Relaxed structures: Pd

In pure Pd, every Pd atom was replaced by Cu, Pt or Au. Each began in the structure of Pd, and the atoms and the lattice relaxed within its symmetry.

Au (Fm-3m), relaxed in SCAN (GPAW):
{"group": "Fm-3m", "cell": {"a": 4.115}, "sites": [["Au", "4a", 0, 0, 0]]}
